Hexagonal Gd3Cu8Al from first principles

The starting structure is that of Nd3Ni8Al (P63/mmc), with Nd replaced by Gd, and Ni replaced by Cu.

Method
VASP relaxed the atoms and the lattice in PBE+U, with PBE PAW potentials (Al, Cu, Gd), a 520 eV cutoff, Gaussian smearing of 0.1 eV, U = 6 eV on Gd f and 6×6×2 k-points along the computed cell's own vectors. The spins are collinear and spin–orbit coupling is left out, so no moment has an orbital part. An atom's moment is the part within a sphere round it, so the atoms' moments needn't add up to the cell's. In a test, a search of spin orders like the one below ended with antiparallel spins for three in four known antiferromagnets, and with parallel ones for seven in eight ferromagnets.

Computing times, on virtual CPUs of a shared Intel Xeon server
Method | k-points | Work | Runs | Total CPU time
PBE+U (VASP) | 6×6×2 | 1 cell of 24 atoms, relaxed | 4 | 44 h
A total includes any relaxation, mostly from another method's geometry, and further runs for band edges, spin states, other properties or references, whose cells and meshes can differ.

The PBE+U formation energy is against the pure elements, each relaxed by the same method, and has no fitted corrections. In a test on known compounds, such values lay typically 0.05 eV per atom from measured enthalpies, and over 0.18 in one case of ten. It doesn't show whether the crystal is stable against other compounds.

Results
Net spin moment of the 24-atom cell: PBE+U gives 44.79 μB
Formation energy: PBE+U gives −0.204 eV/atom
Volume: PBE+U gives 16.87 Å³ per atom

In PBE+U the state given has parallel spins, and no gap or one of under 0.1 eV. Its spins started with sizes of 7 μB on Gd. The crystal was first relaxed from a start with parallel spins, and two other patterns of signs were then tried at that geometry. The first state is the one given. The nearest other had antiparallel spins that don't cancel, with a net moment of 29.89 μB for this cell, and lay 5 meV per atom of Gd above it. So small a difference leaves the true order open. The relaxation kept the symmetry of the atoms and their starting spins. Any distortions of under 0.02 Å were then averaged out.

Structure
The crystal is hexagonal (P63/mmc). Its 24-atom cell in JSON:
{"lattice_angstrom": [[5.2781, 0.0, 0.0], [-2.639, 4.5709, 0.0], [0.0, 0.0, 16.7804]], "species": ["Al", "Al", "Cu", "Cu", "Cu", "Cu", "Cu", "Cu", "Cu", "Cu", "Cu", "Cu", "Cu", "Cu", "Cu", "Cu", "Cu", "Cu", "Gd", "Gd", "Gd", "Gd", "Gd", "Gd"], "fractional": [[0.0, 0.0, 0.5], [0.0, 0.0, 0.0], [0.1679, 0.8321, 0.3716], [0.1679, 0.3359, 0.3716], [0.6641, 0.8321, 0.3716], [0.8321, 0.1679, 0.6284], [0.8321, 0.6641, 0.6284], [0.3359, 0.1679, 0.6284], [0.8321, 0.1679, 0.8716], [0.8321, 0.6641, 0.8716], [0.3359, 0.1679, 0.8716], [0.1679, 0.8321, 0.1284], [0.1679, 0.3359, 0.1284], [0.6641, 0.8321, 0.1284], [0.3333, 0.6667, 0.25], [0.6667, 0.3333, 0.75], [0.0, 0.0, 0.25], [0.0, 0.0, 0.75], [0.3333, 0.6667, 0.9575], [0.6667, 0.3333, 0.0425], [0.6667, 0.3333, 0.4575], [0.3333, 0.6667, 0.5425], [0.3333, 0.6667, 0.75], [0.6667, 0.3333, 0.25]]}

Spin moments in μB, in the same order of atoms:
PBE+U: −0.01 −0.01 0.01 0.01 0.01 0.01 0.01 0.01 0.01 0.01 0.01 0.01 0.01 0.01 0.01 0.01 0.01 0.01 7.00 7.00 7.00 7.00 6.98 6.98